Relaxed structures: RuCuAl3

In RuCuAl3, one Ru atom in 5 was replaced by Fe, Co or Ni. All runs used one cell of 25 atoms, in which the atoms and the lattice relaxed.

RuCuAl3 (I4mm), relaxed in PBEsol (VASP):
{"group": "I4mm", "cell": {"a": 3.127, "c": 13.82}, "sites": [["Al", "2a", 0, 0, 0.1945], ["Al", "2a", 0, 0, 0.8063], ["Al", "2a", 0, 0, 0.9987], ["Cu", "2a", 0, 0, 0.604], ["Ru", "2a", 0, 0, 0.3966]]}

Fe substituting for Ru in RuCuAl3 (I4mm), 1 in 5, spin-polarized, relaxed in PBEsol (VASP):
{"group": "I4", "cell": {"a": 6.947, "c": 13.857}, "sites": [["Al", "2a", 0, 0, 0.607], ["Al", "2a", 0, 0, 0.8018], ["Al", "2a", 0, 0, 0.9936], ["Al", "8c", 0.0985, 0.3021, 0.1048], ["Al", "8c", 0.0986, 0.2936, 0.3022], ["Al", "8c", 0.099, 0.2928, 0.4921], ["Cu", "2a", 0, 0, 0.1949], ["Cu", "8c", 0.1004, 0.3008, 0.697], ["Fe", "2a", 0, 0, 0.4044], ["Ru", "8c", 0.0985, 0.3013, 0.9034]]}

Co substituting for Ru in RuCuAl3 (I4mm), 1 in 5, spin-polarized, relaxed in PBEsol (VASP):
{"group": "I4", "cell": {"a": 6.949, "c": 13.895}, "sites": [["Al", "2a", 0, 0, 0.6101], ["Al", "2a", 0, 0, 0.8028], ["Al", "2a", 0, 0, 0.9934], ["Al", "8c", 0.0992, 0.2909, 0.4917], ["Al", "8c", 0.0994, 0.3028, 0.104], ["Al", "8c", 0.1, 0.2941, 0.3023], ["Co", "2a", 0, 0, 0.4032], ["Cu", "2a", 0, 0, 0.1925], ["Cu", "8c", 0.1018, 0.3035, 0.6978], ["Ru", "8c", 0.0969, 0.302, 0.9037]]}

Ni substituting for Ru in RuCuAl3 (I4mm), 1 in 5, relaxed in PBEsol (VASP):
{"group": "I4", "cell": {"a": 6.933, "c": 14.005}, "sites": [["Al", "2a", 0, 0, 0.6157], ["Al", "2a", 0, 0, 0.8046], ["Al", "2a", 0, 0, 0.9942], ["Al", "8c", 0.0982, 0.2847, 0.4909], ["Al", "8c", 0.1001, 0.3045, 0.1032], ["Al", "8c", 0.1024, 0.2971, 0.3021], ["Cu", "2a", 0, 0, 0.1903], ["Cu", "8c", 0.1032, 0.3066, 0.6993], ["Ni", "2a", 0, 0, 0.393], ["Ru", "8c", 0.0948, 0.3029, 0.905]]}
